Relaxed structures: Zr4TiN5

Biaxial strain was applied to Zr4TiN5 in the (0001) plane. Positive strain is tensile. Indices refer to the conventional cell of the ordered crystal (R-3m). On the cubic axes of the simpler crystal in which Ti and Zr aren't told apart, (0001) is of the type {111}. The atoms and the rest of the lattice relaxed, so that the only stress is the imposed one.

Zr4TiN5 (R-3m), -0.5% biaxial strain in the (0001) plane, relaxed in PBEsol (VASP):
{"group": "R-3m", "cell": {"a": 3.163, "c": 38.956}, "sites": [["N", "3b", 0, 0, 0.5], ["N", "6c", 0, 0, 0.098], ["N", "6c", 0, 0, 0.3034], ["Ti", "3a", 0, 0, 0], ["Zr", "6c", 0, 0, 0.2008], ["Zr", "6c", 0, 0, 0.3972]]}

Zr4TiN5 (R-3m), +0.5% biaxial strain in the (0001) plane, relaxed in PBEsol (VASP):
{"group": "R-3m", "cell": {"a": 3.195, "c": 38.649}, "sites": [["N", "3b", 0, 0, 0.5], ["N", "6c", 0, 0, 0.098], ["N", "6c", 0, 0, 0.3033], ["Ti", "3a", 0, 0, 0], ["Zr", "6c", 0, 0, 0.2007], ["Zr", "6c", 0, 0, 0.3971]]}

Zr4TiN5 (R-3m), +1% biaxial strain in the (0001) plane, relaxed in PBEsol (VASP):
{"group": "R-3m", "cell": {"a": 3.211, "c": 38.494}, "sites": [["N", "3b", 0, 0, 0.5], ["N", "6c", 0, 0, 0.098], ["N", "6c", 0, 0, 0.3032], ["Ti", "3a", 0, 0, 0], ["Zr", "6c", 0, 0, 0.2007], ["Zr", "6c", 0, 0, 0.3971]]}

Zr4TiN5 (R-3m), +1% biaxial strain in the (0001) plane, other dimensions held, relaxed in PBEsol (VASP):
{"group": "R-3m", "cell": {"a": 3.211, "c": 38.802}, "sites": [["N", "3b", 0, 0, 0.5], ["N", "6c", 0, 0, 0.0981], ["N", "6c", 0, 0, 0.3032], ["Ti", "3a", 0, 0, 0], ["Zr", "6c", 0, 0, 0.2007], ["Zr", "6c", 0, 0, 0.3971]]}
